PbHg5SeTe5 (P3m1)

PbHg5SeTe5 was modelled from PbCd5SeTe5 (P3m1; itself made from CdTe by substitution) by replacing Cd by Hg.

Method
We optimised the atoms and lattice with plane-wave PBE in VASP, keeping the symmetry. For comparison we relaxed it with the machine-learned potential MACE-MPA-0.

Computing times, on virtual CPUs of a shared server
Method | k-points | One run
PBE (VASP) | 7×7×1 | 4 min on 1 CPU
MS2 (VASP) | 7×7×1 | 15 min on 4 CPUs
MACE-MPA-0 | n/a | under 1 s on 1 CPU
One run is the wall time to compute the 12-atom cell from scratch, at fixed geometry with those k-points, plus any analysis of its bands, orbitals and charges, which differs between methods.

A machine-learned potential finds that this structure, once disturbed, distorts and gains at least 20 meV per atom.

Structure
The crystal is trigonal (P3m1). Its primitive cell in POSCAR format:
PbHg5SeTe5
1.0
4.6622 0 0
-2.3311 4.0376 0
0 0 23.9701
Se Hg Te Pb
1 5 5 1
Direct
0.3333 0.6667 0.1149
0.3333 0.6667 0.9993
0.6667 0.3333 0.1427
0.6667 0.3333 0.5143
0.3333 0.6667 0.6761
0.6667 0.3333 0.8381
0.6667 0.3333 0.267
0.3333 0.6667 0.473
0.6667 0.3333 0.6359
0.3333 0.6667 0.7977
0.6667 0.3333 0.9598
0.3333 0.6667 0.3312

Stability
At 0 K, MACE-MPA-0 finds a vibration that is very soft or unstable.

Properties
Formation energy (eV/atom): PBE gives −0.159, MACE-MPA-0 gives −0.191
Volume per atom (Å³): PBE gives 37.60, MACE-MPA-0 gives 37.91

It has no band gap in PBE.